Relaxed structures: Cd4Zn3S6Se

Hydrostatic pressure was applied to Cd4Zn3S6Se. The atoms and the lattice relaxed at each pressure.

Cd4Zn3S6Se (R3m), relaxed in vdW-DF2 (VASP):
{"group": "R3m", "cell": {"a": 4.16, "c": 72.271}, "sites": [["Cd", "3a", 0, 0, 0.003], ["Cd", "3a", 0, 0, 0.1391], ["Cd", "3a", 0, 0, 0.2865], ["Cd", "3a", 0, 0, 0.5699], ["S", "3a", 0, 0, 0.1029], ["S", "3a", 0, 0, 0.2504], ["S", "3a", 0, 0, 0.3929], ["S", "3a", 0, 0, 0.5336], ["S", "3a", 0, 0, 0.6832], ["S", "3a", 0, 0, 0.9668], ["Se", "3a", 0, 0, 0.8221], ["Zn", "3a", 0, 0, 0.4262], ["Zn", "3a", 0, 0, 0.7164], ["Zn", "3a", 0, 0, 0.8571]]}

Cd4Zn3S6Se (R3m), relaxed in r2SCAN+D3(BJ) (our DFT code):
{"group": "R3m", "cell": {"a": 3.989, "c": 69.714}, "sites": [["Cd", "3a", 0, 0, 0.003], ["Cd", "3a", 0, 0, 0.1389], ["Cd", "3a", 0, 0, 0.2863], ["Cd", "3a", 0, 0, 0.5695], ["S", "3a", 0, 0, 0.1029], ["S", "3a", 0, 0, 0.2503], ["S", "3a", 0, 0, 0.3931], ["S", "3a", 0, 0, 0.5333], ["S", "3a", 0, 0, 0.6835], ["S", "3a", 0, 0, 0.967], ["Se", "3a", 0, 0, 0.8222], ["Zn", "3a", 0, 0, 0.4264], ["Zn", "3a", 0, 0, 0.7167], ["Zn", "3a", 0, 0, 0.857]]}

Cd4Zn3S6Se (R3m), relaxed in r2SCAN0 (our DFT code):
{"group": "R3m", "cell": {"a": 4.009, "c": 69.799}, "sites": [["Cd", "3a", 0, 0, 0.4302], ["Cd", "3a", 0, 0, 0.7136], ["Cd", "3a", 0, 0, 0.8609], ["Cd", "3a", 0, 0, 0.9971], ["S", "3a", 0, 0, 0.0332], ["S", "3a", 0, 0, 0.3168], ["S", "3a", 0, 0, 0.4665], ["S", "3a", 0, 0, 0.607], ["S", "3a", 0, 0, 0.7497], ["S", "3a", 0, 0, 0.897], ["Se", "3a", 0, 0, 0.1779], ["Zn", "3a", 0, 0, 0.143], ["Zn", "3a", 0, 0, 0.2835], ["Zn", "3a", 0, 0, 0.5736]]}

Cd4Zn3S6Se (R3m), relaxed in LDA (CP2K):
{"group": "R3m", "cell": {"a": 3.953, "c": 69.053}, "sites": [["Cd", "3a", 0, 0, 0.4306], ["Cd", "3a", 0, 0, 0.7137], ["Cd", "3a", 0, 0, 0.8611], ["Cd", "3a", 0, 0, 0.9969], ["S", "3a", 0, 0, 0.033], ["S", "3a", 0, 0, 0.3163], ["S", "3a", 0, 0, 0.4669], ["S", "3a", 0, 0, 0.6069], ["S", "3a", 0, 0, 0.7498], ["S", "3a", 0, 0, 0.8973], ["Se", "3a", 0, 0, 0.1779], ["Zn", "3a", 0, 0, 0.143], ["Zn", "3a", 0, 0, 0.2831], ["Zn", "3a", 0, 0, 0.5735]]}

Cd4Zn3S6Se (R3m), at 1 GPa, relaxed in HSE06 (our DFT code):
{"group": "R3m", "cell": {"a": 4.011, "c": 69.769}, "sites": [["Cd", "3a", 0, 0, 0.0029], ["Cd", "3a", 0, 0, 0.1391], ["Cd", "3a", 0, 0, 0.2864], ["Cd", "3a", 0, 0, 0.5698], ["S", "3a", 0, 0, 0.103], ["S", "3a", 0, 0, 0.2503], ["S", "3a", 0, 0, 0.3929], ["S", "3a", 0, 0, 0.5336], ["S", "3a", 0, 0, 0.6831], ["S", "3a", 0, 0, 0.9668], ["Se", "3a", 0, 0, 0.8221], ["Zn", "3a", 0, 0, 0.4264], ["Zn", "3a", 0, 0, 0.7165], ["Zn", "3a", 0, 0, 0.8571]]}

Cd4Zn3S6Se (R3m), at 1 GPa, relaxed in PBEsol (our DFT code):
{"group": "R3m", "cell": {"a": 3.961, "c": 69.13}, "sites": [["Cd", "3a", 0, 0, 0.0029], ["Cd", "3a", 0, 0, 0.1389], ["Cd", "3a", 0, 0, 0.2863], ["Cd", "3a", 0, 0, 0.5696], ["S", "3a", 0, 0, 0.1029], ["S", "3a", 0, 0, 0.2503], ["S", "3a", 0, 0, 0.393], ["S", "3a", 0, 0, 0.5334], ["S", "3a", 0, 0, 0.6834], ["S", "3a", 0, 0, 0.9669], ["Se", "3a", 0, 0, 0.8222], ["Zn", "3a", 0, 0, 0.4264], ["Zn", "3a", 0, 0, 0.7167], ["Zn", "3a", 0, 0, 0.8572]]}

Cd4Zn3S6Se (R3m), at 1 GPa, relaxed in r2SCAN (our DFT code):
{"group": "R3m", "cell": {"a": 3.991, "c": 69.732}, "sites": [["Cd", "3a", 0, 0, 0.4305], ["Cd", "3a", 0, 0, 0.7137], ["Cd", "3a", 0, 0, 0.8611], ["Cd", "3a", 0, 0, 0.997], ["S", "3a", 0, 0, 0.033], ["S", "3a", 0, 0, 0.3165], ["S", "3a", 0, 0, 0.4667], ["S", "3a", 0, 0, 0.6069], ["S", "3a", 0, 0, 0.7497], ["S", "3a", 0, 0, 0.8971], ["Se", "3a", 0, 0, 0.1778], ["Zn", "3a", 0, 0, 0.143], ["Zn", "3a", 0, 0, 0.2833], ["Zn", "3a", 0, 0, 0.5736]]}

Cd4Zn3S6Se (R3m), at 1 GPa, relaxed in r2SCAN+D3(BJ) (our DFT code):
{"group": "R3m", "cell": {"a": 3.968, "c": 69.455}, "sites": [["Cd", "3a", 0, 0, 0.003], ["Cd", "3a", 0, 0, 0.1388], ["Cd", "3a", 0, 0, 0.2862], ["Cd", "3a", 0, 0, 0.5694], ["S", "3a", 0, 0, 0.1028], ["S", "3a", 0, 0, 0.2503], ["S", "3a", 0, 0, 0.3931], ["S", "3a", 0, 0, 0.5333], ["S", "3a", 0, 0, 0.6836], ["S", "3a", 0, 0, 0.967], ["Se", "3a", 0, 0, 0.8222], ["Zn", "3a", 0, 0, 0.4264], ["Zn", "3a", 0, 0, 0.7168], ["Zn", "3a", 0, 0, 0.857]]}

Cd4Zn3S6Se (R3m), at 1 GPa, relaxed in r2SCAN0 (our DFT code):
{"group": "R3m", "cell": {"a": 3.987, "c": 69.531}, "sites": [["Cd", "3a", 0, 0, 0.4303], ["Cd", "3a", 0, 0, 0.7137], ["Cd", "3a", 0, 0, 0.8609], ["Cd", "3a", 0, 0, 0.9971], ["S", "3a", 0, 0, 0.0331], ["S", "3a", 0, 0, 0.3167], ["S", "3a", 0, 0, 0.4665], ["S", "3a", 0, 0, 0.607], ["S", "3a", 0, 0, 0.7497], ["S", "3a", 0, 0, 0.897], ["Se", "3a", 0, 0, 0.1779], ["Zn", "3a", 0, 0, 0.143], ["Zn", "3a", 0, 0, 0.2834], ["Zn", "3a", 0, 0, 0.5736]]}

Cd4Zn3S6Se (R3m), at 2 GPa, relaxed in HSE06 (our DFT code):
{"group": "R3m", "cell": {"a": 3.989, "c": 69.498}, "sites": [["Cd", "3a", 0, 0, 0.0029], ["Cd", "3a", 0, 0, 0.1391], ["Cd", "3a", 0, 0, 0.2863], ["Cd", "3a", 0, 0, 0.5697], ["S", "3a", 0, 0, 0.103], ["S", "3a", 0, 0, 0.2503], ["S", "3a", 0, 0, 0.393], ["S", "3a", 0, 0, 0.5335], ["S", "3a", 0, 0, 0.6832], ["S", "3a", 0, 0, 0.9668], ["Se", "3a", 0, 0, 0.8221], ["Zn", "3a", 0, 0, 0.4265], ["Zn", "3a", 0, 0, 0.7166], ["Zn", "3a", 0, 0, 0.8571]]}

Cd4Zn3S6Se (R3m), at 2 GPa, relaxed in PBEsol (our DFT code):
{"group": "R3m", "cell": {"a": 3.94, "c": 68.883}, "sites": [["Cd", "3a", 0, 0, 0.0029], ["Cd", "3a", 0, 0, 0.1388], ["Cd", "3a", 0, 0, 0.2862], ["Cd", "3a", 0, 0, 0.5695], ["S", "3a", 0, 0, 0.1028], ["S", "3a", 0, 0, 0.2503], ["S", "3a", 0, 0, 0.393], ["S", "3a", 0, 0, 0.5334], ["S", "3a", 0, 0, 0.6835], ["S", "3a", 0, 0, 0.967], ["Se", "3a", 0, 0, 0.8222], ["Zn", "3a", 0, 0, 0.4265], ["Zn", "3a", 0, 0, 0.7168], ["Zn", "3a", 0, 0, 0.8572]]}

Cd4Zn3S6Se (R3m), at 2 GPa, relaxed in r2SCAN (our DFT code):
{"group": "R3m", "cell": {"a": 3.969, "c": 69.482}, "sites": [["Cd", "3a", 0, 0, 0.4305], ["Cd", "3a", 0, 0, 0.7138], ["Cd", "3a", 0, 0, 0.8612], ["Cd", "3a", 0, 0, 0.997], ["S", "3a", 0, 0, 0.033], ["S", "3a", 0, 0, 0.3164], ["S", "3a", 0, 0, 0.4667], ["S", "3a", 0, 0, 0.6069], ["S", "3a", 0, 0, 0.7497], ["S", "3a", 0, 0, 0.8972], ["Se", "3a", 0, 0, 0.1778], ["Zn", "3a", 0, 0, 0.143], ["Zn", "3a", 0, 0, 0.2832], ["Zn", "3a", 0, 0, 0.5736]]}

Cd4Zn3S6Se (R3m), at 2 GPa, relaxed in r2SCAN+D3(BJ) (our DFT code):
{"group": "R3m", "cell": {"a": 3.947, "c": 69.221}, "sites": [["Cd", "3a", 0, 0, 0.003], ["Cd", "3a", 0, 0, 0.1387], ["Cd", "3a", 0, 0, 0.2862], ["Cd", "3a", 0, 0, 0.5694], ["S", "3a", 0, 0, 0.1028], ["S", "3a", 0, 0, 0.2503], ["S", "3a", 0, 0, 0.3931], ["S", "3a", 0, 0, 0.5333], ["S", "3a", 0, 0, 0.6837], ["S", "3a", 0, 0, 0.9671], ["Se", "3a", 0, 0, 0.8222], ["Zn", "3a", 0, 0, 0.4264], ["Zn", "3a", 0, 0, 0.7168], ["Zn", "3a", 0, 0, 0.857]]}

Cd4Zn3S6Se (R3m), at 2 GPa, relaxed in r2SCAN0 (our DFT code):
{"group": "R3m", "cell": {"a": 3.967, "c": 69.286}, "sites": [["Cd", "3a", 0, 0, 0.0029], ["Cd", "3a", 0, 0, 0.139], ["Cd", "3a", 0, 0, 0.2863], ["Cd", "3a", 0, 0, 0.5696], ["S", "3a", 0, 0, 0.103], ["S", "3a", 0, 0, 0.2503], ["S", "3a", 0, 0, 0.393], ["S", "3a", 0, 0, 0.5334], ["S", "3a", 0, 0, 0.6833], ["S", "3a", 0, 0, 0.9669], ["Se", "3a", 0, 0, 0.8221], ["Zn", "3a", 0, 0, 0.4264], ["Zn", "3a", 0, 0, 0.7166], ["Zn", "3a", 0, 0, 0.857]]}

Cd4Zn3S6Se (R3m), at 3 GPa, relaxed in HSE06 (our DFT code):
{"group": "R3m", "cell": {"a": 3.969, "c": 69.248}, "sites": [["Cd", "3a", 0, 0, 0.4303], ["Cd", "3a", 0, 0, 0.7137], ["Cd", "3a", 0, 0, 0.861], ["Cd", "3a", 0, 0, 0.9972], ["S", "3a", 0, 0, 0.0332], ["S", "3a", 0, 0, 0.3168], ["S", "3a", 0, 0, 0.4665], ["S", "3a", 0, 0, 0.607], ["S", "3a", 0, 0, 0.7497], ["S", "3a", 0, 0, 0.897], ["Se", "3a", 0, 0, 0.1779], ["Zn", "3a", 0, 0, 0.1429], ["Zn", "3a", 0, 0, 0.2834], ["Zn", "3a", 0, 0, 0.5735]]}

Cd4Zn3S6Se (R3m), at 3 GPa, relaxed in PBEsol (our DFT code):
{"group": "R3m", "cell": {"a": 3.92, "c": 68.657}, "sites": [["Cd", "3a", 0, 0, 0.0029], ["Cd", "3a", 0, 0, 0.1387], ["Cd", "3a", 0, 0, 0.2862], ["Cd", "3a", 0, 0, 0.5694], ["S", "3a", 0, 0, 0.1028], ["S", "3a", 0, 0, 0.2503], ["S", "3a", 0, 0, 0.393], ["S", "3a", 0, 0, 0.5333], ["S", "3a", 0, 0, 0.6835], ["S", "3a", 0, 0, 0.967], ["Se", "3a", 0, 0, 0.8223], ["Zn", "3a", 0, 0, 0.4265], ["Zn", "3a", 0, 0, 0.7168], ["Zn", "3a", 0, 0, 0.8572]]}

Cd4Zn3S6Se (R3m), at 3 GPa, relaxed in r2SCAN (our DFT code):
{"group": "R3m", "cell": {"a": 3.949, "c": 69.253}, "sites": [["Cd", "3a", 0, 0, 0.4306], ["Cd", "3a", 0, 0, 0.7138], ["Cd", "3a", 0, 0, 0.8613], ["Cd", "3a", 0, 0, 0.997], ["S", "3a", 0, 0, 0.0329], ["S", "3a", 0, 0, 0.3163], ["S", "3a", 0, 0, 0.4667], ["S", "3a", 0, 0, 0.6069], ["S", "3a", 0, 0, 0.7497], ["S", "3a", 0, 0, 0.8972], ["Se", "3a", 0, 0, 0.1778], ["Zn", "3a", 0, 0, 0.143], ["Zn", "3a", 0, 0, 0.2832], ["Zn", "3a", 0, 0, 0.5736]]}

Cd4Zn3S6Se (R3m), at 3 GPa, relaxed in r2SCAN+D3(BJ) (our DFT code):
{"group": "R3m", "cell": {"a": 3.927, "c": 69.006}, "sites": [["Cd", "3a", 0, 0, 0.4307], ["Cd", "3a", 0, 0, 0.7138], ["Cd", "3a", 0, 0, 0.8613], ["Cd", "3a", 0, 0, 0.997], ["S", "3a", 0, 0, 0.0329], ["S", "3a", 0, 0, 0.3162], ["S", "3a", 0, 0, 0.4668], ["S", "3a", 0, 0, 0.6069], ["S", "3a", 0, 0, 0.7497], ["S", "3a", 0, 0, 0.8972], ["Se", "3a", 0, 0, 0.1777], ["Zn", "3a", 0, 0, 0.143], ["Zn", "3a", 0, 0, 0.2831], ["Zn", "3a", 0, 0, 0.5736]]}

Cd4Zn3S6Se (R3m), at 3 GPa, relaxed in r2SCAN0 (our DFT code):
{"group": "R3m", "cell": {"a": 3.948, "c": 69.059}, "sites": [["Cd", "3a", 0, 0, 0.4305], ["Cd", "3a", 0, 0, 0.7138], ["Cd", "3a", 0, 0, 0.8611], ["Cd", "3a", 0, 0, 0.9971], ["S", "3a", 0, 0, 0.0331], ["S", "3a", 0, 0, 0.3166], ["S", "3a", 0, 0, 0.4666], ["S", "3a", 0, 0, 0.6069], ["S", "3a", 0, 0, 0.7497], ["S", "3a", 0, 0, 0.897], ["Se", "3a", 0, 0, 0.1778], ["Zn", "3a", 0, 0, 0.143], ["Zn", "3a", 0, 0, 0.2833], ["Zn", "3a", 0, 0, 0.5735]]}

Cd4Zn3S6Se (R3m), at 4 GPa, relaxed in HSE06 (our DFT code):
{"group": "R3m", "cell": {"a": 3.95, "c": 69.017}, "sites": [["Cd", "3a", 0, 0, 0.4304], ["Cd", "3a", 0, 0, 0.7138], ["Cd", "3a", 0, 0, 0.8611], ["Cd", "3a", 0, 0, 0.9972], ["S", "3a", 0, 0, 0.0331], ["S", "3a", 0, 0, 0.3167], ["S", "3a", 0, 0, 0.4665], ["S", "3a", 0, 0, 0.607], ["S", "3a", 0, 0, 0.7497], ["S", "3a", 0, 0, 0.897], ["Se", "3a", 0, 0, 0.1778], ["Zn", "3a", 0, 0, 0.1428], ["Zn", "3a", 0, 0, 0.2833], ["Zn", "3a", 0, 0, 0.5735]]}

Cd4Zn3S6Se (R3m), at 4 GPa, relaxed in PBEsol (our DFT code):
{"group": "R3m", "cell": {"a": 3.901, "c": 68.448}, "sites": [["Cd", "3a", 0, 0, 0.0029], ["Cd", "3a", 0, 0, 0.1386], ["Cd", "3a", 0, 0, 0.2862], ["Cd", "3a", 0, 0, 0.5694], ["S", "3a", 0, 0, 0.1028], ["S", "3a", 0, 0, 0.2503], ["S", "3a", 0, 0, 0.3931], ["S", "3a", 0, 0, 0.5333], ["S", "3a", 0, 0, 0.6836], ["S", "3a", 0, 0, 0.967], ["Se", "3a", 0, 0, 0.8223], ["Zn", "3a", 0, 0, 0.4265], ["Zn", "3a", 0, 0, 0.7169], ["Zn", "3a", 0, 0, 0.8572]]}

Cd4Zn3S6Se (R3m), at 4 GPa, relaxed in r2SCAN (our DFT code):
{"group": "R3m", "cell": {"a": 3.93, "c": 69.042}, "sites": [["Cd", "3a", 0, 0, 0.4307], ["Cd", "3a", 0, 0, 0.7138], ["Cd", "3a", 0, 0, 0.8613], ["Cd", "3a", 0, 0, 0.997], ["S", "3a", 0, 0, 0.0329], ["S", "3a", 0, 0, 0.3162], ["S", "3a", 0, 0, 0.4668], ["S", "3a", 0, 0, 0.6069], ["S", "3a", 0, 0, 0.7497], ["S", "3a", 0, 0, 0.8972], ["Se", "3a", 0, 0, 0.1777], ["Zn", "3a", 0, 0, 0.143], ["Zn", "3a", 0, 0, 0.2831], ["Zn", "3a", 0, 0, 0.5736]]}

Cd4Zn3S6Se (R3m), at 4 GPa, relaxed in vdW-DF2 (VASP):
{"group": "R3m", "cell": {"a": 4.051, "c": 70.94}, "sites": [["Cd", "3a", 0, 0, 0.0029], ["Cd", "3a", 0, 0, 0.1387], ["Cd", "3a", 0, 0, 0.2863], ["Cd", "3a", 0, 0, 0.5696], ["S", "3a", 0, 0, 0.1027], ["S", "3a", 0, 0, 0.2504], ["S", "3a", 0, 0, 0.393], ["S", "3a", 0, 0, 0.5334], ["S", "3a", 0, 0, 0.6836], ["S", "3a", 0, 0, 0.967], ["Se", "3a", 0, 0, 0.8223], ["Zn", "3a", 0, 0, 0.4263], ["Zn", "3a", 0, 0, 0.7167], ["Zn", "3a", 0, 0, 0.8571]]}

Cd4Zn3S6Se (R3m), at 4 GPa, relaxed in r2SCAN+D3(BJ) (our DFT code):
{"group": "R3m", "cell": {"a": 3.909, "c": 68.809}, "sites": [["Cd", "3a", 0, 0, 0.003], ["Cd", "3a", 0, 0, 0.1386], ["Cd", "3a", 0, 0, 0.2861], ["Cd", "3a", 0, 0, 0.5692], ["S", "3a", 0, 0, 0.1028], ["S", "3a", 0, 0, 0.2503], ["S", "3a", 0, 0, 0.3932], ["S", "3a", 0, 0, 0.5332], ["S", "3a", 0, 0, 0.6839], ["S", "3a", 0, 0, 0.9672], ["Se", "3a", 0, 0, 0.8223], ["Zn", "3a", 0, 0, 0.4264], ["Zn", "3a", 0, 0, 0.717], ["Zn", "3a", 0, 0, 0.857]]}

Cd4Zn3S6Se (R3m), at 4 GPa, relaxed in r2SCAN0 (our DFT code):
{"group": "R3m", "cell": {"a": 3.93, "c": 68.849}, "sites": [["Cd", "3a", 0, 0, 0.4305], ["Cd", "3a", 0, 0, 0.7138], ["Cd", "3a", 0, 0, 0.8611], ["Cd", "3a", 0, 0, 0.9971], ["S", "3a", 0, 0, 0.033], ["S", "3a", 0, 0, 0.3165], ["S", "3a", 0, 0, 0.4666], ["S", "3a", 0, 0, 0.6069], ["S", "3a", 0, 0, 0.7497], ["S", "3a", 0, 0, 0.8971], ["Se", "3a", 0, 0, 0.1778], ["Zn", "3a", 0, 0, 0.1429], ["Zn", "3a", 0, 0, 0.2832], ["Zn", "3a", 0, 0, 0.5735]]}

Cd4Zn3S6Se (R3m), at 4 GPa, relaxed in LDA (CP2K):
{"group": "R3m", "cell": {"a": 3.877, "c": 68.163}, "sites": [["Cd", "3a", 0, 0, 0.003], ["Cd", "3a", 0, 0, 0.1386], ["Cd", "3a", 0, 0, 0.2861], ["Cd", "3a", 0, 0, 0.5691], ["S", "3a", 0, 0, 0.1026], ["S", "3a", 0, 0, 0.2502], ["S", "3a", 0, 0, 0.3932], ["S", "3a", 0, 0, 0.533], ["S", "3a", 0, 0, 0.684], ["S", "3a", 0, 0, 0.9672], ["Se", "3a", 0, 0, 0.8222], ["Zn", "3a", 0, 0, 0.4265], ["Zn", "3a", 0, 0, 0.7171], ["Zn", "3a", 0, 0, 0.857]]}
